Orthorhombic CdAlB4 from first principles

CdAlB4 was modelled from MgAlB4 (Immm) by replacing Mg by Cd.

r2SCAN: meta-GGA DFT (our DFT code), gave the structure
PBEsol: plane-wave DFT (our DFT code), relaxed for itself

Computing times, on virtual CPUs of a shared AMD EPYC server
Method | k-points | One run
r2SCAN (our DFT code) | 13×13×13 | 58 s on 1 CPU
PBEsol (our DFT code) | 13×13×13 | 49 s on 1 CPU
MVS (VASP) | 13×13×13 | not given
r2SCAN+D3(BJ) (GPAW) | 13×13×13 | not given
HSE06 (our DFT code) | 11×11×11 | 39 s on 6 CPUs
One run is the wall time to compute the 6-atom cell from scratch, at fixed geometry with those k-points, plus any analysis of its bands, orbitals and charges, which differs between methods.

The plasma energy is the unscreened one, from the bands' slopes on the Fermi surface, which was sampled on a fine grid of its own, and not on the k-mesh. It is not the plasmon's energy, which is shifted by transitions between bands. Among metals that have been measured, Drude fits to optical data mostly come within 10% of such values for simple and noble metals. They are up to about 40% lower for transition metals and their compounds, and lower still for strongly correlated ones. The mean over directions is a root mean square. The resistivity is only the part that phonons cause in a perfect, ordered crystal, by the Boltzmann equation with harmonic phonons and no thermal expansion. In tests, half of 74 compounds measured 1.1 to 2 times r2SCAN's value, or 1.2 to 2.1 times PBEsol's, in part from their defects. A quarter measured more, carbides often several times as much, and a few about a third less than was computed. The mean over directions is the inverse of the mean conductivity, and is near a polycrystal's value.

Property | Method and value
Formation energy (eV/atom) | r2SCAN gives 0.321, PBEsol gives 0.292
Volume per atom (Å³) | r2SCAN gives 9.83, PBEsol gives 9.70
Resistivity from phonons at 300 K (mean over directions), in μΩ cm | PBEsol gives 5.79
Drude plasma energy (mean over directions), in eV | r2SCAN gives 7.39, PBEsol gives 7.44

It has no band gap in r2SCAN. It has none in HSE06 either.

At 0 K, r2SCAN finds an imaginary vibration in a supercell of 750 atoms, which may only come from too few k-points, though PBEsol finds no imaginary vibration in a supercell of 750 atoms. In r2SCAN it is unstable against its elements.

The crystal is orthorhombic (Immm). Its primitive cell in JSON:
{"lattice_angstrom": [[-1.5473, 2.6934, 3.5393], [1.5473, -2.6934, 3.5393], [1.5473, 2.6934, -3.5393]], "species": ["B", "B", "B", "B", "Cd", "Al"], "fractional": [[0.5777, 0.2447, 0.3331], [0.4223, 0.7553, 0.6669], [0.9116, 0.2447, 0.6669], [0.0884, 0.7553, 0.3331], [0.0, 0.0, 0.0], [0.5, 0.5, 0.0]]}